Relaxed structures: Sn3GeO8

In Sn3GeO8, every Sn atom was replaced by Si, Ti, Zr or Hf. Each began in the structure of Sn3GeO8, and the atoms and the lattice relaxed within its symmetry.

Hf3GeO8 (Cmmm), relaxed in PBEsol:
{"group": "Cmmm", "cell": {"a": 6.679, "b": 6.7, "c": 6.279}, "sites": [["Ge", "2c", 0, 0.5, 0.5], ["Hf", "2b", 0, 0.5, 0], ["Hf", "4k", 0, 0, 0.2565], ["O", "4g", 0.1934, 0, 0], ["O", "4h", 0.2097, 0, 0.5], ["O", "8n", 0, 0.3113, 0.2678]]}

Ti3GeO8 (Cmmm), held on the lattice of Sn3GeO8, relaxed in PBEsol:
{"group": "Cmmm", "cell": {"a": 6.61, "b": 6.637, "c": 6.268}, "sites": [["Ge", "2c", 0, 0.5, 0.5], ["O", "4g", 0.191, 0, 0], ["O", "4h", 0.1937, 0, 0.5], ["O", "8n", 0, 0.3105, 0.2553], ["Ti", "2b", 0, 0.5, 0], ["Ti", "4k", 0, 0, 0.2517]]}
